Relaxed structures: LaIrGe

A uniaxial stress strained LaIrGe along [001]. Positive strain is tensile. Indices refer to the conventional cell of the ordered crystal (I41md). The atoms and the rest of the lattice relaxed, so that the only stress is the imposed one.

LaIrGe (I41md), relaxed in r2SCAN (VASP):
{"group": "I4_1md", "cell": {"a": 4.381, "c": 14.206}, "sites": [["Ge", "4a", 0, 0, 0.8345], ["Ir", "4a", 0, 0, 0.6614], ["La", "4a", 0, 0, 0.2561]]}

LaIrGe (I41md), relaxed in PBEsol (VASP):
{"group": "I4_1md", "cell": {"a": 4.327, "c": 14.172}, "sites": [["Ge", "4a", 0, 0, 0.8345], ["Ir", "4a", 0, 0, 0.6623], ["La", "4a", 0, 0, 0.2552]]}

LaIrGe (I41md), relaxed in revTPSS (VASP):
{"group": "I4_1md", "cell": {"a": 4.325, "c": 14.278}, "sites": [["Ge", "4a", 0, 0, 0.8346], ["Ir", "4a", 0, 0, 0.6633], ["La", "4a", 0, 0, 0.2541]]}

LaIrGe (I41md), -1.6% uniaxial strain along [001], relaxed in r2SCAN (VASP):
{"group": "I4_1md", "cell": {"a": 4.41, "c": 13.979}, "sites": [["Ge", "4a", 0, 0, 0.835], ["Ir", "4a", 0, 0, 0.6601], ["La", "4a", 0, 0, 0.2569]]}

LaIrGe (I41md), -1.6% uniaxial strain along [001], relaxed in PBEsol (VASP):
{"group": "I4_1md", "cell": {"a": 4.359, "c": 13.945}, "sites": [["Ge", "4a", 0, 0, 0.8351], ["Ir", "4a", 0, 0, 0.6608], ["La", "4a", 0, 0, 0.2562]]}

LaIrGe (I41md), -0.8% uniaxial strain along [001], relaxed in r2SCAN (VASP):
{"group": "I4_1md", "cell": {"a": 4.395, "c": 14.092}, "sites": [["Ge", "4a", 0, 0, 0.8347], ["Ir", "4a", 0, 0, 0.6607], ["La", "4a", 0, 0, 0.2565]]}

LaIrGe (I41md), -0.8% uniaxial strain along [001], relaxed in PBEsol (VASP):
{"group": "I4_1md", "cell": {"a": 4.343, "c": 14.058}, "sites": [["Ge", "4a", 0, 0, 0.8348], ["Ir", "4a", 0, 0, 0.6615], ["La", "4a", 0, 0, 0.2557]]}

LaIrGe (I41md), +0.8% uniaxial strain along [001], relaxed in r2SCAN (VASP):
{"group": "I4_1md", "cell": {"a": 4.365, "c": 14.32}, "sites": [["Ge", "4a", 0, 0, 0.8343], ["Ir", "4a", 0, 0, 0.6622], ["La", "4a", 0, 0, 0.2556]]}

LaIrGe (I41md), +0.8% uniaxial strain along [001], relaxed in PBEsol (VASP):
{"group": "I4_1md", "cell": {"a": 4.31, "c": 14.285}, "sites": [["Ge", "4a", 0, 0, 0.8343], ["Ir", "4a", 0, 0, 0.6632], ["La", "4a", 0, 0, 0.2545]]}

LaIrGe (I41md), +1.6% uniaxial strain along [001], relaxed in r2SCAN (VASP):
{"group": "I4_1md", "cell": {"a": 4.349, "c": 14.433}, "sites": [["Ge", "4a", 0, 0, 0.834], ["Ir", "4a", 0, 0, 0.663], ["La", "4a", 0, 0, 0.2549]]}

LaIrGe (I41md), +1.6% uniaxial strain along [001], relaxed in PBEsol (VASP):
{"group": "I4_1md", "cell": {"a": 4.292, "c": 14.398}, "sites": [["Ge", "4a", 0, 0, 0.8341], ["Ir", "4a", 0, 0, 0.6642], ["La", "4a", 0, 0, 0.2537]]}

LaIrGe (I41md), +1.6% uniaxial strain along [001], relaxed in revTPSS (VASP):
{"group": "I4_1md", "cell": {"a": 4.291, "c": 14.509}, "sites": [["Ge", "4a", 0, 0, 0.8341], ["Ir", "4a", 0, 0, 0.6652], ["La", "4a", 0, 0, 0.2527]]}

LaIrGe (I41md), +1.6% uniaxial strain along [001], other dimensions held, relaxed in r2SCAN (VASP):
{"group": "I4_1md", "cell": {"a": 4.38, "c": 14.433}, "sites": [["Ge", "4a", 0, 0, 0.8341], ["Ir", "4a", 0, 0, 0.6623], ["La", "4a", 0, 0, 0.2556]]}

LaIrGe (I41md), +1.6% uniaxial strain along [001], other dimensions held, relaxed in PBEsol (VASP):
{"group": "I4_1md", "cell": {"a": 4.327, "c": 14.398}, "sites": [["Ge", "4a", 0, 0, 0.8341], ["Ir", "4a", 0, 0, 0.6633], ["La", "4a", 0, 0, 0.2546]]}
